Relaxed structures: Sr8AsP5

The amount of Ca in Sr8AsP5 was varied, by putting it in place of one Sr atom (site 1 of 2) in cells of 28 and 14 atoms. In each cell the atoms and the lattice relaxed.

Sr8AsP5 (I-4), relaxed in HSE06:
{"group": "I-4", "cell": {"a": 9.3, "c": 9.261}, "sites": [["As", "2a", 0, 0, 0], ["P", "2c", 0, 0.5, 0.25], ["P", "8g", 0.1262, 0.2509, 0.6259], ["Sr", "8g", 0.0679, 0.1838, 0.3087], ["Sr", "8g", 0.0702, 0.323, 0.9427]]}

Sr8AsP5 (I-4), relaxed in HSE03:
{"group": "I-4", "cell": {"a": 9.305, "c": 9.267}, "sites": [["As", "2a", 0, 0, 0], ["P", "2c", 0, 0.5, 0.25], ["P", "8g", 0.1261, 0.2508, 0.6258], ["Sr", "8g", 0.0678, 0.1839, 0.3088], ["Sr", "8g", 0.0701, 0.3228, 0.9426]]}

Ca substituting for Sr (site 1 of 2) in Sr8AsP5 (I-4), 6.25% Ca, relaxed in r2SCAN:
28
Lattice="-0.0135 -0.0072 -9.2473 -9.2738 0.0075 -0.0136 -0.0075 9.2773 0.0072" pbc="T T T"
As -0.023 -0.002 -9.201
Sr -8.641 2.988 -8.724
Sr -0.671 6.278 -8.721
P -2.321 3.437 -8.086
P -6.978 5.815 -8.09
Sr -5.278 2.943 -7.475
Sr -4.013 6.341 -7.466
P -4.597 0.01 -6.928
Ca -1.759 0.574 -6.366
Sr -7.611 8.664 -6.401
P -8.133 2.33 -5.798
P -1.197 6.995 -5.794
Sr -1.651 3.956 -5.167
Sr -7.645 5.305 -5.153
As -4.648 4.638 -4.633
Sr -5.284 1.641 -4.111
Sr -3.996 7.636 -4.103
P -2.313 1.146 -3.524
P -6.967 8.122 -3.46
Sr -8.641 1.7 -2.863
Sr -0.655 7.587 -2.849
P -0.008 4.638 -2.318
Sr -2.948 4.003 -1.785
Sr -6.337 5.282 -1.784
P -5.796 2.317 -1.168
P -3.476 6.963 -1.16
Sr -2.978 0.658 -0.517
Sr -6.287 8.632 -0.522

Ca substituting for Sr (site 1 of 2) in Sr8AsP5 (I-4), 6.25% Ca, relaxed in PBEsol:
28
Lattice="-0.0135 -0.0084 -9.1239 -9.1489 0.0096 -0.0135 -0.0096 9.1517 0.0084" pbc="T T T"
As -0.025 -0.003 -9.077
Sr -8.52 2.955 -8.614
Sr -0.668 6.184 -8.608
P -2.291 3.385 -7.973
P -6.885 5.736 -7.979
Sr -5.215 2.905 -7.373
Sr -3.954 6.251 -7.364
P -4.535 0.009 -6.837
Ca -1.721 0.585 -6.29
Sr -7.511 8.539 -6.315
P -8.03 2.294 -5.723
P -1.18 6.902 -5.717
Sr -1.626 3.905 -5.09
Sr -7.55 5.234 -5.079
As -4.588 4.576 -4.57
Sr -5.219 1.614 -4.061
Sr -3.937 7.541 -4.054
P -2.284 1.135 -3.474
P -6.874 8.011 -3.41
Sr -8.522 1.675 -2.821
Sr -0.653 7.488 -2.807
P -0.009 4.575 -2.285
Sr -2.913 3.942 -1.76
Sr -6.249 5.218 -1.762
P -5.721 2.288 -1.154
P -3.43 6.868 -1.146
Sr -2.946 0.652 -0.509
Sr -6.2 8.512 -0.507

Ca substituting for Sr (site 1 of 2) in Sr8AsP5 (I-4), 6.25% Ca, relaxed in HSE06:
28
Lattice="-0.0192 -0.0083 -9.2286 -9.2691 0.0092 -0.0192 -0.0091 9.2768 0.0083" pbc="T T T"
As -0.029 -0.002 -9.159
Sr -8.628 2.995 -8.707
Sr -0.684 6.268 -8.704
P -2.311 3.413 -8.068
P -6.991 5.829 -8.076
Sr -5.267 2.932 -7.47
Sr -4.029 6.353 -7.459
P -4.61 0.007 -6.919
Ca -1.788 0.562 -6.357
Sr -7.606 8.679 -6.38
P -8.102 2.35 -5.791
P -1.22 6.979 -5.788
Sr -1.645 3.943 -5.16
Sr -7.65 5.32 -5.149
As -4.649 4.637 -4.64
Sr -5.274 1.638 -4.101
Sr -4.007 7.638 -4.089
P -2.308 1.143 -3.518
P -6.973 8.127 -3.449
Sr -8.637 1.712 -2.869
Sr -0.663 7.579 -2.853
P -0.01 4.639 -2.316
Sr -2.938 4.003 -1.775
Sr -6.345 5.283 -1.778
P -5.793 2.321 -1.172
P -3.475 6.959 -1.161
Sr -2.979 0.651 -0.529
Sr -6.283 8.637 -0.524

Ca substituting for Sr (site 1 of 2) in Sr8AsP5 (I-4), 6.25% Ca, relaxed in HSE03:
28
Lattice="-0.017 -0.008 -9.2362 -9.2742 0.0082 -0.017 -0.0082 9.28 0.008" pbc="T T T"
As -0.027 -0.002 -9.176
Sr -8.637 2.992 -8.711
Sr -0.678 6.274 -8.709
P -2.315 3.422 -8.075
P -6.988 5.827 -8.081
Sr -5.271 2.934 -7.475
Sr -4.027 6.354 -7.465
P -4.608 0.008 -6.922
Ca -1.78 0.565 -6.358
Sr -7.607 8.679 -6.385
P -8.116 2.343 -5.794
P -1.212 6.986 -5.791
Sr -1.648 3.951 -5.166
Sr -7.65 5.314 -5.153
As -4.65 4.639 -4.637
Sr -5.279 1.64 -4.103
Sr -4.005 7.639 -4.092
P -2.312 1.145 -3.519
P -6.972 8.127 -3.452
Sr -8.645 1.711 -2.87
Sr -0.657 7.581 -2.855
P -0.009 4.64 -2.317
Sr -2.94 4.007 -1.776
Sr -6.347 5.281 -1.777
P -5.797 2.319 -1.171
P -3.475 6.963 -1.16
Sr -2.979 0.653 -0.527
Sr -6.287 8.638 -0.525

Ca substituting for Sr (site 1 of 2) in Sr8AsP5 (I-4), 12.5% Ca, relaxed in r2SCAN:
14
Lattice="-4.5997 -4.6088 4.5854 4.6263 4.6237 4.6269 -4.6414 4.624 -4.612" pbc="T T T"
Sr -2.96 4.009 -1.776
P -5.796 2.362 -1.183
Sr -2.974 0.669 -0.517
As -0.012 0.004 0.038
Sr -0.648 6.26 0.521
P -2.305 3.442 1.164
Sr -5.258 2.956 1.755
P -4.565 0.024 2.295
Ca -1.728 0.594 2.863
P 1.153 2.319 3.455
Sr -1.627 3.96 4.073
Sr -3.955 -1.627 5.118
P -2.285 1.166 5.702
Sr 0.657 1.706 6.384

Ca substituting for Sr (site 1 of 2) in Sr8AsP5 (I-4), 12.5% Ca, relaxed in PBEsol:
14
Lattice="-4.5361 -4.5432 4.5238 4.5622 4.5605 4.5673 -4.5821 4.5631 -4.55" pbc="T T T"
Sr -2.923 3.946 -1.751
P -5.72 2.334 -1.169
Sr -2.943 0.66 -0.509
As -0.015 0.005 0.042
Sr -0.649 6.169 0.512
P -2.275 3.391 1.156
Sr -5.196 2.922 1.735
P -4.504 0.027 2.264
Ca -1.69 0.606 2.815
P 1.131 2.282 3.406
Sr -1.605 3.91 4.029
Sr -3.894 -1.593 5.042
P -2.256 1.156 5.63
Sr 0.652 1.681 6.303

Ca substituting for Sr (site 1 of 2) in Sr8AsP5 (I-4), 12.5% Ca, relaxed in HSE06:
14
Lattice="-4.5903 -4.604 4.5721 4.6222 4.6235 4.6236 -4.6465 4.6282 -4.604" pbc="T T T"
Sr -2.958 4.021 -1.763
P -5.805 2.362 -1.19
Sr -2.973 0.674 -0.523
As -0.009 0.003 0.045
Sr -0.649 6.256 0.524
P -2.305 3.441 1.167
Sr -5.255 2.957 1.74
P -4.569 0.031 2.285
Ca -1.74 0.596 2.86
P 1.164 2.327 3.449
Sr -1.622 3.96 4.065
Sr -3.95 -1.618 5.112
P -2.281 1.173 5.694
Sr 0.656 1.721 6.368

Ca substituting for Sr (site 1 of 2) in Sr8AsP5 (I-4), 12.5% Ca, relaxed in HSE03:
14
Lattice="-4.5957 -4.6076 4.5772 4.6259 4.6257 4.6255 -4.6465 4.6283 -4.6075" pbc="T T T"
Sr -2.957 4.021 -1.765
P -5.806 2.361 -1.189
Sr -2.974 0.672 -0.523
As -0.01 0.003 0.043
Sr -0.647 6.26 0.525
P -2.306 3.441 1.167
Sr -5.256 2.955 1.742
P -4.57 0.028 2.289
Ca -1.739 0.593 2.863
P 1.163 2.326 3.451
Sr -1.625 3.962 4.066
Sr -3.954 -1.622 5.117
P -2.284 1.172 5.698
Sr 0.654 1.72 6.372
